Relaxed structures: Pb2SnBr2I4

One point defect at a time was put into Pb2SnBr2I4: I-on-Br antisite (next to 3 Sn); I vacancy (site 2 of 4); Pb vacancy (next to 3 Br and 3 I). The perfect cell has 36 atoms. Its lattice was held, and the atoms relaxed.

Pb2SnBr2I4 (P3m1), relaxed in PBE+D3(BJ) (VASP):
{"group": "P3m1", "cell": {"a": 4.484, "c": 20.218}, "sites": [["Br", "1b", "1/3", "2/3", 0.5731], ["Br", "1c", "2/3", "1/3", 0.4309], ["I", "1a", 0, 0, 0.2547], ["I", "1a", 0, 0, 0.9038], ["I", "1c", "2/3", "1/3", 0.0949], ["I", "1c", "2/3", "1/3", 0.7428], ["Pb", "1b", "1/3", "2/3", 0.3508], ["Pb", "1b", "1/3", "2/3", 0.9993], ["Sn", "1a", 0, 0, 0.6498]]}

Pb2SnBr2I4 (P3m1), relaxed in LDA (CP2K):
{"group": "P3m1", "cell": {"a": 4.386, "c": 19.674}, "sites": [["Br", "1b", "1/3", "2/3", 0.5666], ["Br", "1c", "2/3", "1/3", 0.4315], ["I", "1a", 0, 0, 0.0968], ["I", "1a", 0, 0, 0.7446], ["I", "1b", "1/3", "2/3", 0.2571], ["I", "1b", "1/3", "2/3", 0.9035], ["Pb", "1c", "2/3", "1/3", 0.0001], ["Pb", "1c", "2/3", "1/3", 0.6475], ["Sn", "1a", 0, 0, 0.3523]]}

A neutral I-on-Br antisite (next to 3 Sn) in Pb2SnBr2I4 (P3m1), 36-atom cell, relaxed in PBE+D3(BJ) (VASP):
{"group": "P3m1", "cell": {"a": 8.967, "c": 20.218}, "sites": [["Br", "1c", "2/3", "1/3", 0.4284], ["Br", "3d", 0.1703, 0.3405, 0.4287], ["Br", "3d", 0.5035, 0.007, 0.5747], ["I", "1a", 0, 0, 0.5655], ["I", "1b", "1/3", "2/3", 0.2521], ["I", "1b", "1/3", "2/3", 0.9046], ["I", "1c", "2/3", "1/3", 0.0955], ["I", "1c", "2/3", "1/3", 0.7489], ["I", "3d", 0.167, 0.334, 0.095], ["I", "3d", 0.1696, 0.3393, 0.7442], ["I", "3d", 0.3281, 0.1641, 0.2531], ["I", "3d", 0.3322, 0.1661, 0.9043], ["Pb", "1a", 0, 0, 0.0001], ["Pb", "1a", 0, 0, 0.3511], ["Pb", "3d", 0.5001, 0.0002, 0.3479], ["Pb", "3d", 0.5001, 0.0003, 0.9997], ["Sn", "1b", "1/3", "2/3", 0.6499], ["Sn", "3d", 0.339, 0.1695, 0.6537]]}

A neutral I-on-Br antisite (next to 3 Sn) in Pb2SnBr2I4 (P3m1), 36-atom cell, relaxed in LDA (CP2K):
{"group": "P3m1", "cell": {"a": 8.772, "c": 19.674}, "sites": [["Br", "1c", "2/3", "1/3", 0.4307], ["Br", "3d", 0.1711, 0.3422, 0.4308], ["Br", "3d", 0.5034, 0.0068, 0.5704], ["I", "1a", 0, 0, 0.5621], ["I", "1b", "1/3", "2/3", 0.2524], ["I", "1b", "1/3", "2/3", 0.9041], ["I", "1c", "2/3", "1/3", 0.0971], ["I", "1c", "2/3", "1/3", 0.7497], ["I", "3d", 0.1669, 0.3339, 0.0966], ["I", "3d", 0.1696, 0.3393, 0.7447], ["I", "3d", 0.3274, 0.1637, 0.2535], ["I", "3d", 0.3323, 0.1662, 0.9038], ["Pb", "1a", 0, 0, 0.0004], ["Pb", "1a", 0, 0, 0.3523], ["Pb", "3d", 0.5001, 0.0002, 0.0002], ["Pb", "3d", 0.5001, 0.0002, 0.3491], ["Sn", "1b", "1/3", "2/3", 0.6477], ["Sn", "3d", 0.3389, 0.1694, 0.6522]]}

A neutral I vacancy (site 2 of 4) in Pb2SnBr2I4 (P3m1), 36-atom cell, spin-polarized, relaxed in PBE+D3(BJ) (VASP):
{"group": "P3m1", "cell": {"a": 8.967, "c": 20.218}, "sites": [["Br", "1b", "1/3", "2/3", 0.4308], ["Br", "1c", "2/3", "1/3", 0.5758], ["Br", "3d", 0.1702, 0.3404, 0.5746], ["Br", "3d", 0.3357, 0.1679, 0.4307], ["I", "1a", 0, 0, 0.2552], ["I", "1b", "1/3", "2/3", 0.0802], ["I", "1b", "1/3", "2/3", 0.7452], ["I", "3d", 0.0031, 0.5016, 0.2539], ["I", "3d", 0.3252, 0.1626, 0.7448], ["I", "3d", 0.3308, 0.1654, 0.0958], ["I", "3d", 0.5013, 0.0026, 0.9051], ["Pb", "1c", "2/3", "1/3", 0.3488], ["Pb", "1c", "2/3", "1/3", 0.9997], ["Pb", "3d", 0.1528, 0.3056, 0.9955], ["Pb", "3d", 0.1668, 0.3335, 0.351], ["Sn", "1a", 0, 0, 0.6501], ["Sn", "3d", 0.0013, 0.5007, 0.6521]]}

A neutral I vacancy (site 2 of 4) in Pb2SnBr2I4 (P3m1), 36-atom cell, spin-polarized, relaxed in LDA (CP2K):
{"group": "P3m1", "cell": {"a": 8.772, "c": 19.674}, "sites": [["Br", "1b", "1/3", "2/3", 0.4334], ["Br", "1c", "2/3", "1/3", 0.5705], ["Br", "3d", 0.1684, 0.3369, 0.5696], ["Br", "3d", 0.3353, 0.1677, 0.4333], ["I", "1a", 0, 0, 0.2558], ["I", "1b", "1/3", "2/3", 0.0826], ["I", "1b", "1/3", "2/3", 0.7447], ["I", "3d", 0.0026, 0.5013, 0.2548], ["I", "3d", 0.3293, 0.1647, 0.7443], ["I", "3d", 0.3318, 0.1659, 0.0977], ["I", "3d", 0.5008, 0.0016, 0.9049], ["Pb", "1c", "2/3", "1/3", 0.3509], ["Pb", "1c", "2/3", "1/3", 0.9999], ["Pb", "3d", 0.1531, 0.3062, 0.9968], ["Pb", "3d", 0.1667, 0.3335, 0.3527], ["Sn", "1a", 0, 0, 0.648], ["Sn", "3d", 0.0007, 0.5004, 0.6494]]}

A neutral Pb vacancy (next to 3 Br and 3 I) in Pb2SnBr2I4 (P3m1), 36-atom cell, spin-polarized, relaxed in PBE+D3(BJ) (VASP):
{"group": "P3m1", "cell": {"a": 8.967, "c": 20.218}, "sites": [["Br", "1a", 0, 0, 0.5701], ["Br", "1c", "2/3", "1/3", 0.4273], ["Br", "3d", 0.18, 0.3601, 0.4263], ["Br", "3d", 0.5035, 0.007, 0.5713], ["I", "1b", "1/3", "2/3", 0.2502], ["I", "1b", "1/3", "2/3", 0.9077], ["I", "1c", "2/3", "1/3", 0.0999], ["I", "1c", "2/3", "1/3", 0.741], ["I", "3d", 0.165, 0.3301, 0.0974], ["I", "3d", 0.1693, 0.3385, 0.7406], ["I", "3d", 0.3053, 0.1526, 0.2625], ["I", "3d", 0.3357, 0.1678, 0.9058], ["Pb", "1a", 0, 0, 0.0001], ["Pb", "3d", 0.0041, 0.5021, 0.3477], ["Pb", "3d", 0.5008, 0.0016, 0.0032], ["Sn", "1b", "1/3", "2/3", 0.6457], ["Sn", "3d", 0.3332, 0.1666, 0.6475]]}

A neutral Pb vacancy (next to 3 Br and 3 I) in Pb2SnBr2I4 (P3m1), 36-atom cell, spin-polarized, relaxed in LDA (CP2K) (doubtful):
{"group": "P3m1", "cell": {"a": 8.772, "c": 19.674}, "sites": [["Br", "1a", 0, 0, 0.5659], ["Br", "1c", "2/3", "1/3", 0.4308], ["Br", "3d", 0.1785, 0.357, 0.4283], ["Br", "3d", 0.5027, 0.0054, 0.5667], ["I", "1b", "1/3", "2/3", 0.2522], ["I", "1b", "1/3", "2/3", 0.9073], ["I", "1c", "2/3", "1/3", 0.1017], ["I", "1c", "2/3", "1/3", 0.7415], ["I", "3d", 0.1651, 0.3301, 0.0997], ["I", "3d", 0.1686, 0.3372, 0.7407], ["I", "3d", 0.3135, 0.1568, 0.2613], ["I", "3d", 0.3355, 0.1677, 0.9057], ["Pb", "1a", 0, 0, 0.0013], ["Pb", "3d", 0.0024, 0.5012, 0.3493], ["Pb", "3d", 0.5009, 0.0017, 0.0043], ["Sn", "1b", "1/3", "2/3", 0.6433], ["Sn", "3d", 0.3332, 0.1666, 0.6456]]}
